Pt4TiGa3Ge4 (P-43m)

Pt4TiGa3Ge4 was modelled from PtGaGe (F-43m) by replacing 25% of the Ga by Al in an ordered pattern, then replacing Al by Ti.

We optimised the atoms and lattice with plane-wave r2SCAN, keeping the symmetry. For comparison we relaxed it with the hybrid HSE06, PBEsol and the machine-learned potential MACE-MPA-0.

Computing times, on virtual CPUs of a shared Intel Xeon server
Method | k-points | One run
r2SCAN | 6×6×6 | 2.8 min on 1 CPU
PBEsol | 6×6×6 | 1.8 min on 1 CPU
r2SCAN+SOC | 6×6×6 | 5.6 min on 2 CPUs
HSE06 | 6×6×6 | 3.6 min on 12 CPUs
MACE-MPA-0 | n/a | under 1 s on 1 CPU
One run is the wall time to compute the 12-atom cell from scratch, at fixed geometry with those k-points, plus any analysis of its bands, orbitals and charges, which differs between methods.

HSE06 tends to make a metal's bands too wide and its moments too large, so a GGA is often nearer to measurement. The density of states is a broadened average over interpolated bands, and can be 20% or more from the value at the Fermi level itself.

data_Pt4TiGa3Ge4
_symmetry_space_group_name_H-M 'P-43m'
_symmetry_Int_Tables_number 215
_cell_length_a 5.966
_cell_length_b 5.966
_cell_length_c 5.966
_cell_angle_alpha 90
_cell_angle_beta 90
_cell_angle_gamma 90
loop_
_atom_site_label
_atom_site_fract_x
_atom_site_fract_y
_atom_site_fract_z
Ti1 0 0 0
Ga1 0 0.5 0.5
Ge1 0.5 0.5 0.5
Ge2 0 0 0.5
Pt1 0.2459 0.2459 0.7541

At 0 K, r2SCAN finds no imaginary vibration at the zone centre.

Property | r2SCAN | HSE06 | PBEsol | MACE-MPA-0
Formation energy (eV/atom) | −0.574 | −0.645 | −0.563 | −0.540
Volume per atom (Å³) | 17.70 | 17.64 | 17.55 | 18.16
Bulk modulus (GPa) | n/a | n/a | 135 | 103
Density of states within 0.4 eV of E_F (states/eV per atom) | 0.34 | 0.29 | 0.37 | n/a
Highest phonon at Γ (cm⁻¹) | 275 | n/a | 271 | 215

It has no band gap in r2SCAN. It has none in HSE06 either.